Relaxed structures: Ga3NP2

In Ga3NP2, every Ga atom was replaced by Al or In. Each began in the structure of Ga3NP2, and the atoms and the lattice relaxed within its symmetry.

Ga3NP2 (P3m1), relaxed in LDA (Quantum ESPRESSO):
{"group": "P3m1", "cell": {"a": 3.605, "c": 8.876}, "sites": [["Ga", "1a", 0, 0, 0.9703], ["Ga", "1b", "1/3", "2/3", 0.3319], ["Ga", "1c", "2/3", "1/3", 0.693], ["N", "1a", 0, 0, 0.7519], ["P", "1b", "1/3", "2/3", 0.0718], ["P", "1c", "2/3", "1/3", 0.4311]]}

In3NP2 (P3m1), relaxed in LDA (Quantum ESPRESSO):
{"group": "P3m1", "cell": {"a": 3.891, "c": 9.673}, "sites": [["In", "1a", 0, 0, 0.9701], ["In", "1b", "1/3", "2/3", 0.331], ["In", "1c", "2/3", "1/3", 0.6934], ["N", "1a", 0, 0, 0.749], ["P", "1b", "1/3", "2/3", 0.0736], ["P", "1c", "2/3", "1/3", 0.4329]]}

Al3NP2 (P3m1), held on the lattice of Ga3NP2, relaxed in LDA (Quantum ESPRESSO):
{"group": "P3m1", "cell": {"a": 3.604, "c": 8.876}, "sites": [["Al", "1a", 0, 0, 0.9641], ["Al", "1b", "1/3", "2/3", 0.3322], ["Al", "1c", "2/3", "1/3", 0.6972], ["N", "1a", 0, 0, 0.7521], ["P", "1b", "1/3", "2/3", 0.0694], ["P", "1c", "2/3", "1/3", 0.435]]}
